Relaxed structures: Bi4O7

In Bi4O7, a fraction x of the Bi atoms was replaced by Sb. Every composition used one cell of 22 atoms with 8 of these sites, and the atoms and the lattice relaxed.

Bi4O7 (P-1), relaxed in r2SCAN (VASP):
{"group": "P-1", "cell": {"a": 6.765, "b": 6.991, "c": 7.826, "alpha": 72.76, "beta": 88.88, "gamma": 76.93}, "sites": [["Bi", "1a", 0, 0, 0], ["Bi", "1b", 0, 0, 0.5], ["Bi", "2i", 0.2632, 0.4866, 0.3813], ["Bi", "2i", 0.2729, 0.516, 0.8767], ["Bi", "2i", 0.4813, 0.0069, 0.758], ["O", "2i", 0.0983, 0.6805, 0.5349], ["O", "2i", 0.1071, 0.6823, 0.1295], ["O", "2i", 0.1117, 0.911, 0.7733], ["O", "2i", 0.2845, 0.0707, 0.0225], ["O", "2i", 0.2878, 0.0458, 0.4388], ["O", "2i", 0.4736, 0.3398, 0.1329], ["O", "2i", 0.4744, 0.3749, 0.6895]]}

Bi4O7 (P-1), relaxed in PBEsol (VASP):
{"group": "P-1", "cell": {"a": 6.714, "b": 6.89, "c": 7.813, "alpha": 72.94, "beta": 89.23, "gamma": 78.36}, "sites": [["Bi", "1a", 0, 0, 0], ["Bi", "1b", 0, 0, 0.5], ["Bi", "2i", 0.2629, 0.4807, 0.3826], ["Bi", "2i", 0.2701, 0.5013, 0.8809], ["Bi", "2i", 0.474, 0.0033, 0.756], ["O", "2i", 0.0898, 0.6774, 0.5358], ["O", "2i", 0.1066, 0.6791, 0.1273], ["O", "2i", 0.1138, 0.9106, 0.7731], ["O", "2i", 0.285, 0.0834, 0.0176], ["O", "2i", 0.2923, 0.0521, 0.4437], ["O", "2i", 0.4669, 0.3716, 0.684], ["O", "2i", 0.4703, 0.3464, 0.1377]]}

Bi3Sb5O14 (P1), relaxed in PBEsol (VASP):
22
Lattice="6.6164 0.0511 0.0394 1.6096 6.9488 0.0084 0.2151 2.3993 7.2007" pbc="T T T"
Sb 6.583 0.093 0.058
O 1.949 0.466 0.216
O 3.719 2.582 0.869
Bi 5.662 3.609 1.001
O 1.664 5.361 1.174
Sb 3.406 0.615 1.639
O 6.133 1.287 1.591
O 4.452 5.128 2.153
Sb 2.622 4.54 2.72
O 2.107 1.4 3.097
O 6.186 3.31 3.352
Bi 1.727 8.14 3.639
O 2.273 6.077 3.999
O 6.443 7.733 4.205
Sb 5.812 4.947 4.523
O 3.947 4.287 5.084
Bi 3.331 1.828 5.418
O 2.4 8.302 5.683
O 6.643 4.197 6.198
Sb 2.931 5.669 6.231
O 4.688 6.669 6.193
O 6.457 9.002 7.082

BiSb7O14 (P1), relaxed in PBEsol (VASP):
22
Lattice="6.5127 0.1264 0.1465 1.6661 7.1354 0.1374 0.3575 2.5643 6.9608" pbc="T T T"
O 1.959 0.318 0.161
O 3.735 2.794 0.996
Sb 5.527 3.716 1.137
O 1.837 5.392 1.161
O 5.916 1.136 1.734
Bi 3.314 0.721 1.835
O 4.567 5.193 2.219
O 1.77 2.011 2.721
Sb 2.688 4.786 2.875
O 5.76 3.208 3.407
Sb 8.32 8.53 3.743
O 2.726 6.625 3.759
Sb 5.947 5.009 4.376
O 6.605 7.883 4.432
O 4.083 4.778 5.057
O 2.526 8.574 5.481
Sb 5.24 9.084 5.542
O 6.735 4.339 6.07
Sb 3.06 6.184 6.165
O 4.815 7.199 6.315
O 6.583 9.369 7.037
Sb 2.03 9.658 7.088

Sb4O7 (P-1), relaxed in r2SCAN (VASP):
{"group": "P-1", "cell": {"a": 6.611, "b": 7.384, "c": 7.396, "alpha": 67.83, "beta": 75.55, "gamma": 85.0}, "sites": [["O", "2i", 0.0978, 0.153, 0.7103], ["O", "2i", 0.1146, 0.7648, 0.9397], ["O", "2i", 0.2087, 0.5206, 0.7453], ["O", "2i", 0.2094, 0.3682, 0.1478], ["O", "2i", 0.2833, 0.0224, 0.046], ["O", "2i", 0.4806, 0.7047, 0.4136], ["O", "2i", 0.4826, 0.115, 0.3228], ["Sb", "1a", 0, 0, 0], ["Sb", "1c", 0, 0.5, 0], ["Sb", "2i", 0.2457, 0.4026, 0.5309], ["Sb", "2i", 0.2833, 0.8608, 0.5559], ["Sb", "2i", 0.4598, 0.2383, 0.0259]]}

Sb4O7 (P-1), relaxed in PBEsol (VASP):
{"group": "P-1", "cell": {"a": 6.567, "b": 7.308, "c": 7.378, "alpha": 67.84, "beta": 84.86, "gamma": 75.62}, "sites": [["O", "2i", 0.0946, 0.704, 0.1529], ["O", "2i", 0.1201, 0.9359, 0.7658], ["O", "2i", 0.2087, 0.7404, 0.5233], ["O", "2i", 0.2132, 0.1488, 0.3672], ["O", "2i", 0.2885, 0.0442, 0.019], ["O", "2i", 0.4769, 0.4061, 0.7056], ["O", "2i", 0.4822, 0.3234, 0.118], ["Sb", "1a", 0, 0, 0], ["Sb", "1b", 0, 0, 0.5], ["Sb", "2i", 0.2509, 0.5217, 0.4035], ["Sb", "2i", 0.2769, 0.5545, 0.8644], ["Sb", "2i", 0.4707, 0.0181, 0.2391]]}
